Relaxed structures: LaCu3Ge2

Films of LaCu3Ge2 with (10-10) faces were cut to different thicknesses. Each has the bulk's composition, and bare surfaces. Indices refer to the conventional cell of the ordered crystal (P63/mmc). The in-plane lattice was held at the bulk's, and all atoms relaxed.

The (10-10) surface of LaCu3Ge2 (P63/mmc), 3.5 Å film, relaxed in r2SCAN:
12
Lattice="4.1071 0 0 0 14.1714 0 0 0 15.3599" pbc="T T F"
Cu 0 2.347 6.013
Cu 0 4.739 6.013
Ge 0 8.282 7.259
Ge 0 12.976 7.259
La 2.054 10.629 7.466
Cu 2.054 0 7.68
Cu 2.054 7.086 7.68
La 2.054 3.543 7.894
Ge 0 1.196 8.101
Ge 0 5.89 8.101
Cu 0 9.433 9.347
Cu 0 11.825 9.347

The (10-10) surface of LaCu3Ge2 (P63/mmc), 3.5 Å film, relaxed in PBEsol:
12
Lattice="4.0854 0 0 0 13.9438 0 0 0 15.3599" pbc="T T F"
Cu 0 2.292 6.125
Cu 0 4.68 6.125
Ge 0 8.134 7.15
Ge 0 12.781 7.15
La 2.043 10.458 7.394
Cu 2.043 0 7.68
Cu 2.043 6.972 7.68
La 2.043 3.486 7.966
Ge 0 1.162 8.21
Ge 0 5.809 8.21
Cu 0 9.264 9.235
Cu 0 11.651 9.235

The (10-10) surface of LaCu3Ge2 (P63/mmc), 7.1 Å film, relaxed in r2SCAN:
24
Lattice="4.1071 0 0 0 14.1714 0 0 0 18.8997" pbc="T T F"
Ge 0 8.219 6.498
Ge 0 13.038 6.498
La 2.054 10.629 6.634
La 2.054 3.543 7.483
Cu 0 0.959 7.594
Cu 0 6.127 7.594
Cu 2.054 7.555 7.624
Cu 2.054 13.702 7.624
Cu 0 8.124 9.164
Cu 0 13.133 9.164
Ge 2.054 9.357 9.429
Ge 2.054 11.9 9.429
Ge 0 2.271 9.47
Ge 0 4.815 9.47
Cu 2.054 1.039 9.736
Cu 2.054 6.047 9.736
Cu 0 0.47 11.275
Cu 0 6.616 11.275
Cu 2.054 8.044 11.305
Cu 2.054 13.213 11.305
La 0 10.629 11.416
La 0 3.543 12.265
Ge 2.054 1.133 12.402
Ge 2.054 5.953 12.402

The (10-10) surface of LaCu3Ge2 (P63/mmc), 7.1 Å film, relaxed in PBEsol:
24
Lattice="4.0854 0 0 0 13.9438 0 0 0 18.8997" pbc="T T F"
Ge 0 8.081 6.513
Ge 0 12.834 6.513
La 2.043 10.458 6.611
La 2.043 3.486 7.547
Cu 0 1.007 7.598
Cu 0 5.965 7.598
Cu 2.043 7.381 7.586
Cu 2.043 13.535 7.586
Cu 0 7.936 9.176
Cu 0 12.979 9.176
Ge 2.043 9.187 9.352
Ge 2.043 11.729 9.352
Ge 0 2.215 9.547
Ge 0 4.757 9.547
Cu 2.043 0.964 9.724
Cu 2.043 6.008 9.724
Cu 0 0.409 11.314
Cu 0 6.563 11.314
Cu 2.043 7.979 11.302
Cu 2.043 12.937 11.302
La 0 10.458 11.353
La 0 3.486 12.289
Ge 2.043 1.11 12.387
Ge 2.043 5.862 12.387

The (10-10) surface of LaCu3Ge2 (P63/mmc), 10.6 Å film, relaxed in r2SCAN:
36
Lattice="4.1071 0 0 0 14.1714 0 0 0 22.4395" pbc="T T F"
Ge 0 8.441 6.54
Ge 0 12.816 6.54
Cu 0 0.96 6.624
Cu 0 6.126 6.624
La 2.054 3.543 7.404
La 2.054 10.629 7.499
Cu 2.054 7.331 7.596
Cu 2.054 13.926 7.596
Ge 0 1.674 8.792
Ge 0 5.411 8.792
Cu 0 8.031 8.944
Cu 0 13.226 8.944
Cu 2.054 1.098 9.893
Cu 2.054 5.988 9.893
Ge 2.054 8.559 10.082
Ge 2.054 12.699 10.082
Cu 0 0 11.22
Cu 0 7.086 11.22
La 0 10.629 11.185
La 0 3.543 11.254
Ge 2.054 1.473 12.357
Ge 2.054 5.613 12.357
Cu 2.054 8.184 12.546
Cu 2.054 13.074 12.546
Cu 0 0.946 13.496
Cu 0 6.14 13.496
Ge 0 8.76 13.647
Ge 0 12.497 13.647
Cu 2.054 0.246 14.843
Cu 2.054 6.84 14.843
La 2.054 3.543 14.941
La 2.054 10.629 15.035
Cu 0 8.046 15.816
Cu 0 13.211 15.816
Ge 0 1.356 15.899
Ge 0 5.73 15.899

The (10-10) surface of LaCu3Ge2 (P63/mmc), 10.6 Å film, relaxed in PBEsol:
36
Lattice="4.0854 0 0 0 13.9438 0 0 0 22.4395" pbc="T T F"
Cu 0 0.996 6.481
Cu 0 5.976 6.481
Ge 0 8.302 6.585
Ge 0 12.614 6.585
La 2.043 3.486 7.434
Cu 2.043 7.131 7.624
Cu 2.043 13.784 7.624
La 2.043 10.458 7.65
Ge 0 1.539 8.711
Ge 0 5.433 8.711
Cu 0 8.001 8.978
Cu 0 12.914 8.978
Cu 2.043 1.096 9.887
Cu 2.043 5.876 9.887
Ge 2.043 8.454 10.146
Ge 2.043 12.462 10.146
La 0 3.486 11.142
Cu 0 0 11.22
Cu 0 6.972 11.22
La 0 10.458 11.297
Ge 2.043 1.482 12.294
Ge 2.043 5.49 12.294
Cu 2.043 8.068 12.552
Cu 2.043 12.848 12.552
Cu 0 1.029 13.462
Cu 0 5.943 13.462
Ge 0 8.511 13.728
Ge 0 12.404 13.728
Cu 2.043 0.159 14.816
La 2.043 3.486 14.789
Cu 2.043 6.812 14.816
La 2.043 10.458 15.006
Ge 0 1.33 15.854
Ge 0 5.642 15.854
Cu 0 7.967 15.959
Cu 0 12.948 15.959
